Relaxed structures: SiO2

Biaxial strain was applied to SiO2 in the (100) plane. Positive strain is tensile. The atoms and the rest of the lattice relaxed, so that the only stress is the imposed one.

SiO2 (I-4m2), -1.5% biaxial strain in the (100) plane, relaxed in PBEsol (VASP):
{"group": "Imm2", "cell": {"a": 7.112, "b": 7.308, "c": 11.991}, "sites": [["O", "2a", 0, 0, 0.2704], ["O", "2a", 0, 0, 0.7307], ["O", "4c", 0.186, 0, 0.0782], ["O", "4d", 0, 0.1812, 0.9215], ["O", "8e", 0.1851, 0.3156, 0.75], ["Si", "2a", 0, 0, 0.9998], ["Si", "4c", 0.207, 0, 0.2133], ["Si", "4d", 0, 0.2037, 0.7866]]}

SiO2 (I-4m2), -0.75% biaxial strain in the (100) plane, relaxed in PBEsol (VASP):
{"group": "Imm2", "cell": {"a": 7.166, "b": 7.264, "c": 12.082}, "sites": [["O", "2a", 0, 0, 0.2687], ["O", "2a", 0, 0, 0.7318], ["O", "4c", 0.1843, 0, 0.0785], ["O", "4d", 0, 0.1819, 0.9214], ["O", "8e", 0.1845, 0.3158, 0.75], ["Si", "2a", 0, 0, 0.9999], ["Si", "4c", 0.2064, 0, 0.2127], ["Si", "4d", 0, 0.2047, 0.7872]]}

SiO2 (I-4m2), +0.75% biaxial strain in the (100) plane, relaxed in PBEsol (VASP):
{"group": "Imm2", "cell": {"a": 7.178, "b": 7.275, "c": 12.265}, "sites": [["O", "2a", 0, 0, 0.2661], ["O", "2a", 0, 0, 0.7344], ["O", "4c", 0.1832, 0, 0.0789], ["O", "4d", 0, 0.1809, 0.921], ["O", "8e", 0.1837, 0.3166, 0.75], ["Si", "2a", 0, 0, 0.9999], ["Si", "4c", 0.2068, 0, 0.2116], ["Si", "4d", 0, 0.2051, 0.7884]]}

SiO2 (I-4m2), +1.5% biaxial strain in the (100) plane, relaxed in PBEsol (VASP):
{"group": "Imm2", "cell": {"a": 7.135, "b": 7.329, "c": 12.356}, "sites": [["O", "2a", 0, 0, 0.265], ["O", "2a", 0, 0, 0.7359], ["O", "4c", 0.1838, 0, 0.079], ["O", "4d", 0, 0.1792, 0.9207], ["O", "8e", 0.1835, 0.3171, 0.75], ["Si", "2a", 0, 0, 0.9998], ["Si", "4c", 0.2079, 0, 0.211], ["Si", "4d", 0, 0.2046, 0.7889]]}

SiO2 (I-4m2), +1.5% biaxial strain in the (100) plane, other dimensions held, relaxed in PBEsol (VASP):
{"group": "Imm2", "cell": {"a": 7.221, "b": 7.329, "c": 12.356}, "sites": [["O", "2a", 0, 0, 0.2646], ["O", "2a", 0, 0, 0.7359], ["O", "4c", 0.1817, 0, 0.0793], ["O", "4d", 0, 0.1792, 0.9205], ["O", "8e", 0.1824, 0.318, 0.75], ["Si", "2a", 0, 0, 0.9999], ["Si", "4c", 0.2072, 0, 0.2114], ["Si", "4d", 0, 0.2053, 0.7886]]}
